Crystal record: Ba2CoIn (R3m)

Ba2CoIn was derived from Ba2PtGa (R3m) by replacing Pt by Co, then replacing Ga by In.

How was it computed?
We optimised the atoms and lattice with plane-wave r2SCAN, keeping the symmetry. For comparison we relaxed it with the hybrid HSE06 and PBEsol.

Computing times, on virtual CPUs of a shared AMD EPYC server
Method | k-points | One run
r2SCAN | 10×10×10 | 2.7 min on 1 CPU
PBEsol | 10×10×10 | 87 s on 1 CPU
r2SCAN+rVV10 | 10×10×10 | 88 s on 1 CPU
HSE06 | 8×8×8 | 60 s on 8 CPUs
PBEsol+DMFT (w2dynamics) | 8×8×8 | not given
One run is the wall time to compute the 4-atom cell from scratch, at fixed geometry with those k-points, plus any analysis of its bands, orbitals and charges, which differs between methods. DMFT's k-points and times are for primitive cells, which can have fewer atoms, and one run covers its bands and all the iterations of its loop.

The properties listed below are for a state with no moment on Co. The Fermi velocity is from interpolated bands, which at times puts it 10 to 20% too low. HSE06 tends to make a metal's bands too wide and its moments too large, so a GGA is often nearer to measurement. The density of states is a broadened average over interpolated bands, and can be 20% or more from the value at the Fermi level itself.

Where are the atoms?
data_Ba2CoIn
_symmetry_space_group_name_H-M 'R3m'
_symmetry_Int_Tables_number 160
_cell_length_a 4.556
_cell_length_b 4.556
_cell_length_c 26.829
_cell_angle_alpha 90
_cell_angle_beta 90
_cell_angle_gamma 120
loop_
_atom_site_label
_atom_site_fract_x
_atom_site_fract_y
_atom_site_fract_z
In1 0 0 0.7497
Ba1 0 0 0.0002
Ba2 0 0 0.1657
Co1 0 0 0.416

What is known of its stability?
At 0 K, r2SCAN finds no imaginary vibration at the zone centre, though PBEsol finds almost no stiffness against one strain. In r2SCAN it is unstable against its elements.

What does the calculation predict?
Property | Method and value
Formation energy (eV/atom) | r2SCAN gives 0.077, HSE06 gives 0.239, PBEsol gives 0.027
Volume per atom (Å³) | r2SCAN gives 40.19, HSE06 gives 39.91, PBEsol gives 37.27
Density of states at E_F (states/eV per atom) | r2SCAN gives 1.22, HSE06 gives 0.88, PBEsol gives 1.19
Highest phonon at Γ (cm⁻¹) | r2SCAN gives 171, HSE06 gives 157, PBEsol gives 184
Mean Fermi velocity (10⁵ m/s) | r2SCAN gives 2.1, HSE06 gives 2.7, PBEsol gives 2.1

It has no band gap in r2SCAN. It has none in HSE06 either. Dynamical mean-field theory (PBEsol+DMFT in w2dynamics; U = 7.3 eV and J = 0.88 eV on Co d) describes the paramagnet at 600 K. Such results depend on U and J. The paramagnet is a Fermi liquid. It has a mass enhancement of 1.5 and no large unscreened d moment.